Crystal record: Rb2AlGaSe3S (P1)

This crystal was modelled from RbAlS2 (C2/c) by replacing 75% of the S by Se in an ordered pattern, then replacing 50% of the Al by Ga in an ordered pattern.

How was it computed?
VASP relaxed the cell in r2SCAN, with PBE PAW potentials (Al, S, Ga_d, Se, Rb_sv), a 450 eV cutoff, Gaussian smearing of 0.02 eV. A copy was also relaxed with the hybrid HSE06 (VASP) and PBEsol (GPAW).

Computing times, on virtual CPUs of a shared Intel Xeon server
Method | k-points | One run
r2SCAN (VASP) | 4×4×5 | not given
r2SCAN (GPAW) | 4×4×5 | 4.2 min on 2 CPUs
PBEsol (GPAW) | 4×4×5 | 94 s on 2 CPUs
r2SCAN-L (VASP) | 4×4×5 | not given
LAK (VASP) | 4×4×5 | not given
HSE06 (VASP) | 2×2×3 | not given
One run is the wall time to compute the 8-atom cell from scratch, at fixed geometry with those k-points, plus any analysis of its bands, orbitals and charges, which differs between methods. Semilocal runs correct the energies, forces and stresses of HSE06 (VASP) for a coarse k-mesh, and a single run's time leaves them out.

The formation energy's elemental references include the S8 molecule. The HSE06 k-mesh is coarse, which can put its gap about 0.05 eV off.

Where are the atoms?
Triclinic, P1 (No. 1), with a = 6.008 Å, b = 7.085 Å, c = 7.110 Å, α = 113.7°, β = 103.7°, γ = 103.3°
Ga (0.258, 0.496, 0.508)
Al (0.751, 0.504, 0.498)
Se (0.113, 0.800, 0.587), (0.891, 0.200, 0.423), (0.393, 0.420, 0.199)
S (0.614, 0.577, 0.779)
Rb (0.236, 0.860, 0.139), (0.744, 0.143, 0.866)

What is known of its stability?
At 0 K, PBEsol finds no imaginary vibration at the zone centre.

What does the calculation predict?
Band gap (eV): r2SCAN gives 3.12, HSE06 gives 3.61, PBEsol gives 2.49
Formation energy (eV/atom): r2SCAN gives −1.266, HSE06 gives −1.213, PBEsol gives −1.059
Volume per atom (Å³): r2SCAN gives 31.32, HSE06 gives 32.24, PBEsol gives 30.22
Bulk modulus (GPa): r2SCAN gives 16, PBEsol gives 15

In r2SCAN the gap is nearly direct; the valence edge is mainly Se p. The hybrid DD-PBE0 in the program VASP has no result, as it needs a permittivity, and no sound one was reached.